Computed properties of YHf4Fe5 (P4/mmm)

YHf4Fe5 was modelled from YHf4Co5 (P4/mmm) by replacing Co by Fe.

We optimised the atoms and lattice with plane-wave r2SCAN in VASP, keeping the symmetry. We then ran MVS (VASP) on the result. For comparison we relaxed it with PBEsol (VASP) and the machine-learned potential PET-OMat-S.

Computing times, on virtual CPUs of a shared Intel Xeon server
Method | k-points | One run
r2SCAN (VASP) | 10×10×2 | 3.9 min on 16 CPUs
PBEsol (VASP) | 10×10×2 | 1.8 min on 6 CPUs
MVS (VASP) | 10×10×2 | 7.6 min on 6 CPUs
r2SCAN+rVV10 (VASP) | 10×10×2 | 14 min on 6 CPUs
PET-OMat-S | n/a | under 1 s on 1 CPU
One run is the wall time to compute the 10-atom cell from scratch, at fixed geometry with those k-points, plus any analysis of its bands, orbitals and charges, which differs between methods.

The properties listed below are for a state with no moment on Fe. Optical values are for the mean permittivity over polarisations, from direct transitions, broadened by 0.1 eV or more, and lack excitons, local fields and phonons. They have a k-mesh of their own (14×14×4), which can leave them a few per cent off. Free electrons have Gaussian fillings of 0.2 eV here, and an assumed damping of 0.1 eV. In tests on known metals, the reflectance of orange or red light was typically 5 points off, but up to 30 in coloured ones such as copper and gold. In tests on known crystals, the index and extinction at 193 nm were typically 0.1 off, and at times 0.6. MVS is the meta-GGA “made very simple”, a forerunner of SCAN. The density of states is a broadened average over interpolated bands, and can be 20% or more from the value at the Fermi level itself.

The crystal is tetragonal, P4/mmm (No. 123), with a = 3.144 Å, c = 15.886 Å. Its sites are Fe 1d (1/2, 1/2, 1/2), 2h (1/2, 1/2, 0.1162), 2h (1/2, 1/2, 0.3070); Y 1a (0, 0, 0); Hf 2g (0, 0, 0.2051), 2g (0, 0, 0.4018).

Property | Method and value
Formation energy (eV/atom) | r2SCAN gives −0.042, PBEsol gives −0.266, PET-OMat-S gives −0.226
Volume per atom (Å³) | r2SCAN gives 15.70, PBEsol gives 15.30, PET-OMat-S gives 15.92
Reflectance at 589 nm (%) | r2SCAN gives 49.9, PBEsol gives 52.8
Refractive index at 589 nm | r2SCAN gives 3.67, PBEsol gives 3.98
Extinction coefficient at 193 nm | r2SCAN gives 2.80, PBEsol gives 3.05
Bulk modulus (GPa) | PET-OMat-S gives 148
Density of states at E_F (states/eV per atom) | r2SCAN gives 0.24, PBEsol gives 0.35, MVS gives 0.56

It has no band gap in r2SCAN.

At 0 K, PET-OMat-S finds no imaginary vibration in a supercell of 40 atoms.